Crystal record: KAg2AsCl6 (R-3)

KAg2AsCl6 was modelled from KCu2BiCl6 (R-3) by replacing Cu by Ag, then replacing Bi by As.

We optimised the atoms and lattice with plane-wave r2SCAN in our DFT code, keeping the symmetry. We then ran the hybrid HSE06 (VASP) on the result. For comparison we relaxed it with PBEsol (our DFT code) and the machine-learned potential PET-MAD-S 1.6.

Computing times, on virtual CPUs of a shared AMD EPYC server
Method | k-points | One run
r2SCAN (our DFT code) | 5×5×5 | 72 s on 1 CPU
PBEsol (our DFT code) | 5×5×5 | 41 s on 1 CPU
MS2 (VASP) | 5×5×5 | not given
HSE06 (VASP) | 3×3×3 | not given
r2SCAN0 (our DFT code) | 3×3×3 | 51 s on 2 CPUs
HSE06+BSE (VASP) | 4×4×4 | not given
PET-MAD-S 1.6 | n/a | under 1 s on 1 CPU
One run is the wall time to compute the 10-atom cell from scratch, at fixed geometry with those k-points, plus any analysis of its bands, orbitals and charges, which differs between methods. The time of a method with +BSE in its name includes its semilocal bands and screening, but not the run whose gap it borrows.

A machine-learned potential finds that this structure, once disturbed, distorts and gains at least 7 meV per atom.

Band gap (eV): r2SCAN gives 3.31, HSE06 gives 4.27, PBEsol gives 2.83
Formation energy (eV/atom): r2SCAN gives −1.000, PBEsol gives −0.866, PET-MAD-S 1.6 gives −1.007
Volume per atom (Å³): r2SCAN gives 28.75, PBEsol gives 27.99, PET-MAD-S 1.6 gives 28.78
Mean static permittivity: r2SCAN gives 20.9, PBEsol gives 16.6
Bulk modulus (GPa): PBEsol gives 17, PET-MAD-S 1.6 gives 17
Harmonic-mean electron mass (m_e): r2SCAN gives 1.168, PBEsol gives 0.941

In r2SCAN the valence edge is mainly Cl p and Ag d; the conduction edge is mainly As p and Cl p. SCAN+rVV10 in the program VASP has no result, as its relaxation didn't settle in 14 steps. Excitons were added by the Bethe-Salpeter equation (HSE06+BSE, in VASP), on PBEsol bands moved rigidly to the gap of HSE06. In tests, such excitons' binding energies lay up to 35% above those of published calculations. The ions are held still. In a polar crystal their screening weakens the real binding, at times severalfold if it is well under 1 eV. The equation's k-mesh and limited bands can put its refractive index 5% off, or 10% near the absorption edge. HSE06's gap is often 1 to 3 eV too narrow in a wide-gap crystal, and about 1 eV in a thin film, which puts the excitons too low by as much, and an index up to 15% too high. In HSE06+BSE, the lowest direct exciton's binding energy is 1.06 eV, the lowest bright exciton's energy is 3.27 eV and the mean refractive index at 589 nm is 2.10. The binding energy counts from the smallest direct gap, and that exciton is bright.

At 0 K, r2SCAN finds no imaginary vibration at the zone centre.

data_KAg2AsCl6
_symmetry_space_group_name_H-M 'R-3'
_symmetry_Int_Tables_number 148
_cell_length_a 6.759
_cell_length_b 6.759
_cell_length_c 21.8
_cell_angle_alpha 90
_cell_angle_beta 90
_cell_angle_gamma 120
loop_
_atom_site_label
_atom_site_fract_x
_atom_site_fract_y
_atom_site_fract_z
Cl1 0.0215 0.3686 0.2329
K1 0 0 0
Ag1 0 0 0.1793
As1 0 0 0.5

As has 6 Cl at 2.52 Å.